Relaxed structures: CoCuIn2

Hydrostatic pressure was applied to CoCuIn2. The atoms and the lattice relaxed at each pressure.

CoCuIn2 (P-6m2), spin-polarized, unstable to distortion according to a learned potential, relaxed in PBEsol:
{"group": "P-6m2", "cell": {"a": 3.032, "c": 8.194}, "sites": [["Co", "1b", 0, 0, 0.5], ["Cu", "1e", "2/3", "1/3", 0], ["In", "2h", "1/3", "2/3", 0.2593]]}

CoCuIn2 (P-6m2), at 3 GPa, spin-polarized, relaxed in PBEsol:
{"group": "P-6m2", "cell": {"a": 2.997, "c": 8.146}, "sites": [["Co", "1b", 0, 0, 0.5], ["Cu", "1e", "2/3", "1/3", 0], ["In", "2h", "1/3", "2/3", 0.259]]}

CoCuIn2 (P-6m2), at 6 GPa, spin-polarized, relaxed in PBEsol:
{"group": "P-6m2", "cell": {"a": 2.968, "c": 8.104}, "sites": [["Co", "1b", 0, 0, 0.5], ["Cu", "1e", "2/3", "1/3", 0], ["In", "2h", "1/3", "2/3", 0.2587]]}

CoCuIn2 (P-6m2), at 9 GPa, spin-polarized, relaxed in PBEsol:
{"group": "P-6m2", "cell": {"a": 2.942, "c": 8.068}, "sites": [["Co", "1b", 0, 0, 0.5], ["Cu", "1e", "2/3", "1/3", 0], ["In", "2h", "1/3", "2/3", 0.2584]]}

CoCuIn2 (P-6m2), at 12 GPa, spin-polarized, relaxed in PBEsol:
{"group": "P-6m2", "cell": {"a": 2.919, "c": 8.036}, "sites": [["Co", "1b", 0, 0, 0.5], ["Cu", "1e", "2/3", "1/3", 0], ["In", "2h", "1/3", "2/3", 0.2581]]}
